Relaxed structures: In3AsSb2

In In3AsSb2, every In atom was replaced by Al or Ga. Each began in the structure of In3AsSb2, and the atoms and the lattice relaxed within its symmetry.

In3AsSb2 (Imm2), relaxed in PBEsol (GPAW):
{"group": "Imm2", "cell": {"a": 4.506, "b": 13.496, "c": 6.334}, "sites": [["As", "2a", 0, 0, 0.2528], ["In", "2b", 0, 0.5, 0.9804], ["In", "4d", 0, 0.1584, 0.0099], ["Sb", "4d", 0, 0.3342, 0.2486]]}

In3AsSb2 (Imm2), relaxed in revPBE+D3(BJ) (VASP):
{"group": "Imm2", "cell": {"a": 4.521, "b": 13.542, "c": 6.352}, "sites": [["As", "2a", 0, 0, 0.2536], ["In", "2b", 0, 0.5, 0.9802], ["In", "4d", 0, 0.1581, 0.0099], ["Sb", "4d", 0, 0.3341, 0.2482]]}

Al3AsSb2 (Imm2), relaxed in PBEsol (GPAW):
{"group": "Imm2", "cell": {"a": 4.25, "b": 12.717, "c": 5.977}, "sites": [["Al", "2b", 0, 0.5, 0.9771], ["Al", "4d", 0, 0.1574, 0.0113], ["As", "2a", 0, 0, 0.2529], ["Sb", "4d", 0, 0.3347, 0.2486]]}

Al3AsSb2 (Imm2), relaxed in revPBE+D3(BJ) (VASP):
{"group": "Imm2", "cell": {"a": 4.224, "b": 12.645, "c": 5.942}, "sites": [["Al", "2b", 0, 0.5, 0.0241], ["Al", "4d", 0, 0.157, 0.988], ["As", "2a", 0, 0, 0.7464], ["Sb", "4d", 0, 0.3348, 0.7517]]}

Ga3AsSb2 (Imm2), relaxed in revPBE+D3(BJ) (VASP):
{"group": "Imm2", "cell": {"a": 4.226, "b": 12.629, "c": 5.928}, "sites": [["As", "2a", 0, 0, 0.2524], ["Ga", "2b", 0, 0.5, 0.9782], ["Ga", "4d", 0, 0.1577, 0.0106], ["Sb", "4d", 0, 0.3344, 0.2491]]}

Ga3AsSb2 (Imm2), held on the lattice of In3AsSb2, relaxed in PBEsol (GPAW):
{"group": "Imm2", "cell": {"a": 4.506, "b": 13.496, "c": 6.334}, "sites": [["As", "2a", 0, 0, 0.2485], ["Ga", "2b", 0, 0.5, 0.9812], ["Ga", "4d", 0, 0.1582, 0.0095], ["Sb", "4d", 0, 0.3342, 0.2506]]}

Ga3AsSb2 (Imm2), held on the lattice of In3AsSb2, relaxed in revPBE+D3(BJ) (VASP):
{"group": "Imm2", "cell": {"a": 4.521, "b": 13.542, "c": 6.352}, "sites": [["As", "2a", 0, 0, 0.2488], ["Ga", "2b", 0, 0.5, 0.9806], ["Ga", "4d", 0, 0.1579, 0.0099], ["Sb", "4d", 0, 0.3342, 0.2504]]}
